Relaxed structures: WPt5Cu4

Films of WPt5Cu4 were cut with (110) or (101) faces. Each has the bulk's composition, and bare surfaces. Indices refer to the conventional cell of the ordered crystal (P4/mmm). On the tetragonal axes of the simpler crystal in which Cu and W aren't told apart, (110) is of the type {110} and (101) is of the type {501}. The in-plane lattice was held at the bulk's, and all atoms relaxed.

The (101) surface of WPt5Cu4 (P4/mmm), 10.9 Å film, relaxed in r2SCAN:
40
Lattice="18.2196 0 0 0 2.7716 0 0 0 23.3726" pbc="T T F"
Pt 1.693 1.386 6.283
Cu 10.295 0 6.797
Cu 14.166 0 7.203
Pt 5.471 1.386 7.223
Pt 8.285 1.386 7.63
W 0.014 0 7.699
Cu 3.35 0 7.763
Pt 12.135 1.386 7.955
Pt 16.079 1.386 8.337
Cu 6.549 0 9.037
Cu 10.116 0 9.176
Pt 1.544 1.386 9.383
Cu 13.761 0 9.581
Pt 4.429 1.386 9.817
W 17.553 0 10.247
Pt 8.253 1.386 10.389
Pt 11.761 1.386 10.697
Cu 2.756 0 11.244
Pt 15.407 1.386 11.18
Cu 6.181 0 11.454
Cu 9.929 0 11.918
Cu 13.354 0 12.128
Pt 0.702 1.386 12.193
Pt 4.348 1.386 12.676
Pt 7.856 1.386 12.984
W 16.776 0 13.126
Pt 11.681 1.386 13.556
Cu 2.348 0 13.791
Pt 14.565 1.386 13.989
Cu 5.993 0 14.196
Cu 9.561 0 14.336
Pt 0.03 1.386 15.036
Pt 3.974 1.386 15.418
Cu 12.76 0 15.61
W 16.096 0 15.673
Pt 7.825 1.386 15.743
Pt 10.638 1.386 16.15
Cu 1.943 0 16.17
Cu 5.815 0 16.576
Pt 14.417 1.386 17.09

The (101) surface of WPt5Cu4 (P4/mmm), 10.9 Å film, relaxed in PBEsol:
40
Lattice="18.1222 0 0 0 2.7581 0 0 0 23.3726" pbc="T T F"
Pt 1.719 1.379 6.36
Cu 10.235 0 6.797
Cu 14.082 0 7.218
Pt 5.464 1.379 7.239
Pt 8.237 1.379 7.639
W 18.112 0 7.714
Cu 3.363 0 7.82
Pt 12.058 1.379 7.971
Pt 15.969 1.379 8.383
Cu 6.522 0 9.052
Cu 10.058 0 9.173
Pt 1.53 1.379 9.387
Cu 13.679 0 9.591
Pt 4.42 1.379 9.838
W 17.451 0 10.265
Pt 8.218 1.379 10.393
Pt 11.688 1.379 10.696
Cu 2.747 0 11.242
Pt 15.311 1.379 11.192
Cu 6.155 0 11.455
Cu 9.868 0 11.918
Cu 13.277 0 12.13
Pt 0.712 1.379 12.181
Pt 4.335 1.379 12.676
Pt 7.806 1.379 12.979
W 16.694 0 13.107
Pt 11.604 1.379 13.535
Cu 2.344 0 13.781
Pt 14.494 1.379 13.986
Cu 5.965 0 14.199
Cu 9.501 0 14.321
Pt 0.054 1.379 14.99
Pt 3.965 1.379 15.401
Cu 12.661 0 15.553
W 16.033 0 15.658
Pt 7.786 1.379 15.733
Pt 10.559 1.379 16.133
Cu 1.941 0 16.155
Cu 5.789 0 16.576
Pt 14.305 1.379 17.013
